Relaxed structures: Ba3ZrSn2O9

One point defect at a time was put into Ba3ZrSn2O9: Sn vacancy; Zr-on-Sn antisite; Zr-on-Ba antisite (site 1 of 2). The perfect cell has 30 atoms. Its lattice was held, and the atoms relaxed.

A neutral Sn vacancy in Ba3ZrSn2O9 (P4/mmm), 30-atom cell, spin-polarized, relaxed in PBEsol (VASP):
29
Lattice="4.153 -4.153 0 4.153 4.153 0 -4.153 0 12.3825" pbc="T T T"
O 0 0 0.029
O 4.153 0 0.065
O 4.153 -2.085 2.078
Sn 0 0 2.061
O 2.068 0 2.078
Sn 4.153 0 2.069
O 6.238 0 2.078
O 4.153 2.085 2.078
Ba 2.076 -2.076 4.106
O 0 0 4.104
O 4.153 0 4.093
Ba 2.076 2.076 4.106
O 4.153 -2.074 6.148
O 2.079 0 6.148
O 6.227 0 6.148
O 4.153 2.074 6.148
Zr 0 0 6.211
Zr 4.153 0 6.192
O 0 0 8.221
O 4.153 0 8.235
Ba 2.076 -2.076 8.433
Ba 2.076 2.076 8.433
O 0 -2.131 10.331
O -2.131 0 10.331
O 2.131 0 10.331
Sn 4.153 0 10.314
O 0 2.131 10.331
Ba 2.076 -2.076 12.255
Ba 2.076 2.076 12.255

A neutral Zr-on-Sn antisite in Ba3ZrSn2O9 (P4/mmm), 30-atom cell, relaxed in PBEsol (VASP):
30
Lattice="4.153 -4.153 0 4.153 4.153 0 -4.153 0 12.3825" pbc="T T T"
Ba 2.076 -2.076 0.024
O 0 0 0.01
O 4.153 0 0.026
Ba 2.076 2.076 0.024
O 4.153 -2.078 2.064
Sn 0 0 2.055
O 2.075 0 2.064
Sn 4.153 0 2.064
O 6.231 0 2.064
O 4.153 2.078 2.064
Ba 2.076 -2.076 4.092
O 0 0 4.096
O 4.153 0 4.105
Ba 2.076 2.076 4.092
O 0 -2.076 6.189
O -2.076 0 6.189
Zr 0 0 6.176
O 2.076 0 6.189
Zr 4.153 0 6.189
O 0 2.076 6.189
Ba 2.076 -2.076 8.261
O 0 0 8.26
O 4.153 0 8.264
Ba 2.076 2.076 8.261
O 0 -2.083 10.326
O -2.083 0 10.326
Zr 0 0 10.331
O 2.083 0 10.326
Sn 4.153 0 10.325
O 0 2.083 10.326

A neutral Zr-on-Ba antisite (site 1 of 2) in Ba3ZrSn2O9 (P4/mmm), 30-atom cell, relaxed in PBEsol (VASP):
30
Lattice="4.153 -4.153 0 4.153 4.153 0 -4.153 0 12.3825" pbc="T T T"
Ba 6.159 1.993 0.032
O 3.427 1.687 1.243
O 4.887 -2.172 1.547
Sn 4.156 -0.119 1.962
O 2.26 -0.702 2.071
Sn 0.115 -0.029 2.071
O 6.085 0.345 2.271
Ba 2.158 2.167 3.992
O 4.016 -0.015 4.143
Ba 2.099 -2.09 4.241
O 0.209 0.426 4.289
O 2.074 4.049 6.079
O 0.082 -2.03 6.164
Zr 4.155 0.028 6.197
Zr 0.009 0.064 6.242
O 4.018 -2.009 6.422
O 2.082 0.104 6.497
Ba 2.046 2.105 8.234
Ba 2.063 -2.054 8.257
O -0.302 0.028 8.369
O 4.423 0.103 8.355
O 2.031 -0.379 10.178
O -0.427 -2.031 10.342
Sn 4.107 0.075 10.347
Sn -0.037 0.036 10.368
O 0.245 2.112 10.361
O -2.12 0.615 10.977
Zr 2.13 -1.786 12.281
O 0.541 -0.314 12.29
O 3.568 -0.21 12.279
